Computed properties of Na2CdGeSe4 (I-4)

The starting structure is a calculated one, made by putting other elements into a structure from the Materials Project or the Crystallography Open Database and relaxing it with the learned potential PET-OMat.

Method
r2SCAN: meta-GGA DFT (our DFT code), gave the structure
HSE06: hybrid DFT (our DFT code), at the r2SCAN geometry
PBEsol: plane-wave DFT (our DFT code), relaxed for itself
PET-MAD-S 1.6: machine-learned potential, relaxed for itself

Computing times, on virtual CPUs of a shared AMD EPYC server
Method | k-points | One run
r2SCAN (our DFT code) | 5×5×5 | 62 s on 1 CPU
PBEsol (our DFT code) | 5×5×5 | 35 s on 1 CPU
r2SCAN+D3(BJ)-ATM (our DFT code) | 5×5×5 | 72 s on 2 CPUs
HSE06 (our DFT code) | 3×3×3 | 52 s on 1 CPU
DD-RSH-CAM (our DFT code) | 3×3×3 | 1.7 min on 1 CPU
PET-MAD-S 1.6 | n/a | under 1 s on 1 CPU
One run is the wall time to compute the 8-atom cell from scratch, at fixed geometry with those k-points, plus any analysis of its bands, orbitals and charges, which differs between methods. One run of DD-RSH-CAM (our DFT code) leaves out the run for its permittivity.

Structure
The crystal is tetragonal, I-4 (No. 82), with a = 6.722 Å, c = 10.133 Å. Its sites are Na 2a (0, 0, 0), 2d (1/2, 0, 1/4); Ge 2c (0, 1/2, 1/4); Se 8g (0.201, 0.278, 0.3721); Cd 2b (0, 0, 1/2). Na has 4 Se at 2.82 to 3.01 Å; Cd has 4 Se at 2.64 Å; Ge has 4 Se at 2.36 Å.

Properties
Band gap (eV): r2SCAN gives 2.08, HSE06 gives 2.53, PBEsol gives 1.49
Formation energy (eV/atom): r2SCAN gives −0.846, PBEsol gives −0.670, PET-MAD-S 1.6 gives −0.850
Volume per atom (Å³): r2SCAN gives 28.61, PBEsol gives 28.07, PET-MAD-S 1.6 gives 28.58
Mean static permittivity: r2SCAN gives 8.6, PBEsol gives 9.8
Bulk modulus (GPa): PBEsol gives 24, PET-MAD-S 1.6 gives 28
Harmonic-mean electron mass (m_e): r2SCAN gives 0.265, PBEsol gives 0.213

In r2SCAN the gap is direct; the valence edge is mainly Se p. The hybrid DD-RSH-CAM in our DFT code disagrees on the band gap, giving 3.19 eV. Local-orbital WC in the program SIESTA has no result, as it relaxes the crystal to another structure.

Stability
At 0 K, r2SCAN finds no imaginary vibration at the zone centre.